Crystal record: GaAlSb2 (P21/m)

GaAlSb2 was built from GaAlP2 (P21/m; itself made from GaP by substitution) by replacing P by Sb.

The geometry is from r2SCAN (our DFT code, 500 eV cutoff) under symmetry constraints. Single-point runs followed with the hybrid HSE06 (VASP).

Computing times, on virtual CPUs of a shared AMD EPYC server
Method | k-points | One run
r2SCAN (our DFT code) | 4×6×4 | 53 s on 1 CPU
SCAN (VASP) | 4×6×4 | not given
TASK (VASP) | 4×6×4 | not given
r2SCANh (VASP) | 2×4×2 | not given
HSE06 (VASP) | 2×4×2 | not given
One run is the wall time to compute the 8-atom cell from scratch, at fixed geometry with those k-points, plus any analysis of its bands, orbitals and charges, which differs between methods. Semilocal runs correct the energies, forces and stresses of HSE06 (VASP) for a coarse k-mesh, and a single run's time leaves them out.

Spin-orbit coupling is left out of the properties listed below, though the crystal holds Sb. For the thermal conductivity, force constants were fitted to randomly displaced supercells, with k-meshes of their own, for the phonons' Boltzmann equation with three-phonon, four-phonon and isotope scattering. The crystal is perfect, ordered and at its 0 K volume, and conduction and scattering by electrons are left out. With r2SCAN or PBEsol, half of about 90 measured crystals came within a fifth and nine in ten within a factor of 2, not counting the softest and most anharmonic, for which no value is given. Where a gap was too narrow for Born charges, long-range dipole forces are left out, which in tests changed a value by up to about 10%. A random alloy can conduct several times less than an ordered one, and tens of times less if its masses differ widely. A learned potential lacks long-range dipole forces, and is typically 10 to 25% from DFT. The HSE06 k-mesh is coarse, which can put its gap about 0.05 eV off.

{"space_group": "P21/m (No. 11)", "abc_angstrom": [7.555, 4.369, 7.59], "angles": [90, 109.34, 90], "sites": [["Al", "2e", 0.1882, 0.75, 0.3174], ["Sb", "2e", 0.1881, 0.25, 0.8017], ["Sb", "2e", 0.3198, 0.25, 0.1977], ["Ga", "2e", 0.6951, 0.25, 0.3321]]}

Band gap (eV): r2SCAN gives 0.33, HSE06 gives 0.59
Formation energy (eV/atom): r2SCAN gives −0.128
Volume per atom (Å³): r2SCAN gives 29.55
Mean lattice thermal conductivity at 300 K (W/(m K)): r2SCAN gives 21.3

In r2SCAN the gap is indirect; the conduction edge is mainly Sb s and Sb p. LDA in the program VASP disagrees on the band gap, giving 0.04 eV. PBEsol in our DFT code disagrees on the band gap, giving 0.07 eV.

At 0 K, r2SCAN finds no imaginary vibration at the zone centre.